Trigonal Ti3MoC3N from first principles

The starting structure is that of Ti4C3N (R-3m), with 1/4 of the Ti replaced by Mo in one ordered arrangement.

How was it computed?
Structure relaxed by r2SCAN in our DFT code. Also run on that structure: the hybrid HSE06 (our DFT code). Relaxed separately: PBEsol (our DFT code).

Computing times, on virtual CPUs of a shared AMD EPYC server
Method | k-points | One run
r2SCAN (our DFT code) | 14×14×14 | 2.4 min on 1 CPU
r2SCAN (VASP) | 14×14×14 | not given
PBEsol (our DFT code) | 14×14×14 | 1.8 min on 1 CPU
rMS-RPBEl (VASP) | 14×14×14 | not given
r2SCAN+SOC (our DFT code) | 14×14×14 | 1.9 min on 4 CPUs
HSE06 (our DFT code) | 11×11×11 | 63 s on 12 CPUs
One run is the wall time to compute the 8-atom cell from scratch, at fixed geometry with those k-points, plus any analysis of its bands, orbitals and charges, which differs between methods.

The formation energy's elemental references include diamond-cubic C. HSE06 tends to make a metal's bands too wide and its moments too large, so a GGA is often nearer to measurement. The density of states is a broadened average over interpolated bands, and can be 20% or more from the value at the Fermi level itself.

Where are the atoms?
Trigonal, R3m (No. 160, hexagonal axes), with a = 3.043 Å, c = 29.917 Å
C 3a (0, 0, 0.2515), 3a (0, 0, 0.4996), 3a (0, 0, 0.7490)
N 3a (0, 0, 0)
Ti 3a (0, 0, 0.1245), 3a (0, 0, 0.3752), 3a (0, 0, 0.6245)
Mo 3a (0, 0, 0.8756)

What does the calculation predict?
Formation energy (eV/atom): r2SCAN gives −1.047, PBEsol gives −0.986
Volume per atom (Å³): r2SCAN gives 10.00, PBEsol gives 9.78
Bulk modulus (GPa): PBEsol gives 299
Density of states at E_F (states/eV per atom): r2SCAN gives 0.37, HSE06 gives 0.29, PBEsol gives 0.38
Shear modulus (GPa): PBEsol gives 205
Debye temperature from elasticity (K): PBEsol gives 889

It has no band gap in r2SCAN, and the states at the Fermi level are mainly Ti d and Mo d. It has none in HSE06 either.

What is known of its stability?
At 0 K, the machine-learned potential PET-OMat-S finds it unstable, with imaginary vibration in a supercell of 32 atoms (down to 101i cm⁻¹).